Computed properties of NiAuSn6 (C2/m)

The starting structure is a calculated one from the Alexandria database (agm005801723).

Method
The geometry is from r2SCAN (our DFT code, 500 eV cutoff) under symmetry constraints. Single-point runs followed with the hybrid HSE06 (our DFT code). Values from PBEsol (our DFT code) follow a separate relaxation.

Computing times, on virtual CPUs of a shared AMD EPYC server
Method | k-points | One run
r2SCAN (our DFT code) | 5×5×5 | 1.8 min on 2 CPUs
r2SCAN (VASP) | 5×5×5 | not given
PBEsol (our DFT code) | 5×5×5 | 77 s on 2 CPUs
r2SCAN (our DFT code, second run) | 5×5×5 | 62 s on 2 CPUs
HSE06 (our DFT code) | 5×5×5 | 76 s on 16 CPUs
HSEsol (our DFT code) | 5×5×5 | 81 s on 16 CPUs
One run is the wall time to compute the 16-atom cell from scratch, at fixed geometry with those k-points, plus any analysis of its bands, orbitals and charges, which differs between methods.

The properties listed below are for a state with no moment on Ni. HSE06 tends to make a metal's bands too wide and its moments too large, so a GGA is often nearer to measurement. The density of states is a broadened average over interpolated bands, and can be 20% or more from the value at the Fermi level itself.

Structure
data_NiAuSn6
_symmetry_space_group_name_H-M 'C2/m'
_symmetry_Int_Tables_number 12
_cell_length_a 13.27
_cell_length_b 9.286
_cell_length_c 9.414
_cell_angle_alpha 90
_cell_angle_beta 134.57
_cell_angle_gamma 90
loop_
_atom_site_label
_atom_site_fract_x
_atom_site_fract_y
_atom_site_fract_z
Ni1 0.25 0.25 0
Sn1 0.1388 0 0.4959
Sn2 0.8177 0 0.1516
Sn3 0.4852 0.1602 0.3261
Sn4 0.1551 0.164 0.1417
Au1 0.25 0.25 0.5

Properties
Property | Method and value
Formation energy (eV/atom) | r2SCAN gives −0.013, PBEsol gives −0.110
Volume per atom (Å³) | r2SCAN gives 25.83, PBEsol gives 25.33
Bulk modulus (GPa) | PBEsol gives 70
Density of states within 0.4 eV of E_F (states/eV per atom) | r2SCAN gives 0.48, HSE06 gives 0.42, PBEsol gives 0.49
Shear modulus (GPa) | PBEsol gives 11
Debye temperature from elasticity (K) | PBEsol gives 136

It has no band gap in r2SCAN, and the states at the Fermi level are mainly Sn p. It has none in HSE06 or HSEsol either.

Stability
At 0 K, PBEsol finds no imaginary vibration at the zone centre.